Relaxed structures: Al2TaNbO8

One point defect at a time was put into Al2TaNbO8: O vacancy (site 1 of 4); O vacancy (site 2 of 4); Ta-on-Al antisite (site 1 of 2). The perfect cell has 24 atoms. Its lattice was held, and the atoms relaxed.

Al2TaNbO8 (C2), relaxed in PBEsol (VASP):
{"group": "C2", "cell": {"a": 6.302, "b": 10.027, "c": 4.707, "beta": 130.71}, "sites": [["Al", "2a", 0, 0.841, 0], ["Al", "2b", 0, 0.6584, 0.5], ["Nb", "2a", 0, 0.3832, 0], ["O", "4c", 0.1666, 0.956, 0.8972], ["O", "4c", 0.167, 0.5439, 0.4], ["O", "4c", 0.2359, 0.2877, 0.5068], ["O", "4c", 0.2388, 0.2122, 0.0081], ["Ta", "2b", 0, 0.1177, 0.5]]}

A neutral O vacancy (site 1 of 4) in Al2TaNbO8 (C2), 24-atom cell, relaxed in r2SCAN (VASP):
23
Lattice="3.5489 -5.0513 -0.1106 3.5489 5.0513 -0.1106 0.0466 0 6.3228" pbc="T T T"
Nb 3.556 -1.176 -0.102
Al 3.551 3.453 -0.059
O 4.985 0.471 0.032
O 5.332 -2.03 0.129
O 3.475 -2.913 1.43
O 0.446 -0.421 1.422
Al 5.317 1.543 1.406
Ta 1.744 1.221 1.452
O 3.625 2.16 1.533
O 3.178 -0.424 1.69
O 5.666 0.466 2.796
O 5.306 -2.186 2.88
Al 3.576 -1.591 3.045
Nb 3.561 3.837 3.082
O 1.825 -2.043 3.317
O 3.933 -0.458 4.42
Al 1.818 1.382 4.428
O 3.521 2.115 4.535
Ta 5.372 1.219 4.583
O 3.683 -2.968 4.693
O 3.266 4.593 4.864
O 2.152 0.483 5.986
O 1.806 -2.124 6.117

A neutral O vacancy (site 1 of 4) in Al2TaNbO8 (C2), 24-atom cell, relaxed in PBEsol (VASP):
23
Lattice="3.567 -5.0137 -0.109 3.567 5.0137 -0.109 0.0489 0 6.3017" pbc="T T T"
Nb 3.582 -1.167 -0.094
Al 3.568 3.414 -0.07
O 4.994 0.455 0.044
O 5.358 -2.027 0.13
O 3.505 -2.887 1.417
O 0.462 -0.419 1.419
Ta 1.756 1.21 1.44
Al 5.345 1.558 1.409
O 3.632 2.144 1.541
O 3.182 -0.416 1.691
O 5.716 0.45 2.785
O 5.339 -2.166 2.859
Al 3.591 -1.589 3.048
Nb 3.562 3.809 3.07
O 1.823 -2.047 3.298
O 3.967 -0.431 4.404
Al 1.828 1.358 4.401
O 3.537 2.121 4.532
Ta 5.4 1.207 4.573
O 3.703 -2.923 4.673
O 6.845 -0.429 4.746
O 2.175 0.459 5.964
O 1.824 -2.124 6.105

A neutral O vacancy (site 2 of 4) in Al2TaNbO8 (C2), 24-atom cell, relaxed in r2SCAN (VASP):
23
Lattice="3.5489 -5.0513 -0.1106 3.5489 5.0513 -0.1106 0.0466 0 6.3228" pbc="T T T"
O 5.388 -2.115 -0.057
O 4.972 0.458 0.055
Al 3.539 3.67 0.148
O 3.54 -3.012 1.261
Al 5.342 1.583 1.421
Ta 1.83 1.234 1.508
O 3.609 2.177 1.563
O 3.217 -0.464 1.67
O 5.712 0.428 2.774
O 5.283 -2.162 2.903
Al 3.59 -1.555 3.064
Nb 3.619 3.828 3.138
O 1.882 -2.144 3.152
O 1.381 0.426 3.256
O 3.562 2.018 4.346
O 3.93 -0.474 4.442
Ta 5.356 1.177 4.567
Al 1.804 1.587 4.639
O 3.605 -2.923 4.758
O 6.776 -0.462 4.806
O 2.107 0.461 6.045
O 1.723 -2.084 6.187
Nb 3.588 -1.212 6.209

A neutral O vacancy (site 2 of 4) in Al2TaNbO8 (C2), 24-atom cell, relaxed in PBEsol (VASP):
23
Lattice="3.567 -5.0137 -0.109 3.567 5.0137 -0.109 0.0489 0 6.3017" pbc="T T T"
O 5.416 -2.118 -0.062
O 4.984 0.432 0.061
Al 3.561 3.65 0.158
O 3.566 -2.971 1.266
Al 5.371 1.581 1.412
Ta 1.847 1.219 1.503
O 3.625 2.163 1.571
O 3.216 -0.451 1.666
O 5.757 0.419 2.766
O 5.324 -2.147 2.887
Al 3.611 -1.567 3.048
Nb 3.637 3.805 3.137
O 1.88 -2.13 3.152
O 1.374 0.418 3.249
O 3.584 2.02 4.33
O 3.967 -0.458 4.419
Ta 5.377 1.173 4.552
Al 1.817 1.591 4.632
O 3.62 -2.886 4.738
O 6.803 -0.445 4.793
O 2.131 0.432 6.016
O 1.738 -2.091 6.166
Nb 3.61 -1.199 6.185

A neutral Ta-on-Al antisite (site 1 of 2) in Al2TaNbO8 (C2), 24-atom cell, spin-polarized, relaxed in r2SCAN (VASP):
24
Lattice="3.5489 -5.0513 -0.1106 3.5489 5.0513 -0.1106 0.0466 0 6.3228" pbc="T T T"
O 5.336 -2.243 -0.149
Nb 3.549 -1.154 -0.111
Ta 3.549 3.584 -0.111
O 5.087 0.393 0.045
O 3.573 -2.902 1.414
O 0.479 -0.351 1.444
Al 5.395 1.575 1.378
O 3.622 2.148 1.547
Ta 1.828 1.196 1.616
O 3.16 -0.408 1.716
O 5.68 0.437 2.721
O 5.316 -2.178 2.927
Al 3.572 -1.585 3.051
Nb 3.572 3.826 3.051
O 1.829 -2.178 3.175
O 1.464 0.437 3.38
O 3.984 -0.408 4.386
Ta 5.316 1.196 4.486
O 3.523 2.148 4.555
O 3.572 -2.902 4.688
O 6.665 -0.351 4.657
Al 1.75 1.575 4.724
O 2.057 0.393 6.057
O 1.808 -2.243 6.251

A neutral Ta-on-Al antisite (site 1 of 2) in Al2TaNbO8 (C2), 24-atom cell, spin-polarized, relaxed in PBEsol (VASP):
24
Lattice="3.567 -5.0137 -0.109 3.567 5.0137 -0.109 0.0489 0 6.3017" pbc="T T T"
O 5.354 -2.221 -0.123
Nb 3.567 -1.146 -0.109
Ta 3.567 3.567 -0.109
O 5.071 0.379 0.051
O 3.592 -2.87 1.384
O 0.525 -0.333 1.437
Al 5.419 1.569 1.382
O 3.646 2.136 1.549
Ta 1.846 1.199 1.612
O 3.196 -0.407 1.701
O 5.716 0.414 2.712
O 5.339 -2.181 2.927
Al 3.591 -1.591 3.042
Nb 3.591 3.8 3.042
O 1.844 -2.181 3.156
O 1.467 0.414 3.371
O 3.987 -0.407 4.383
Ta 5.337 1.199 4.472
O 3.537 2.136 4.535
O 6.658 -0.333 4.646
O 3.591 -2.87 4.7
Al 1.764 1.569 4.701
O 2.112 0.379 6.033
O 1.829 -2.221 6.207
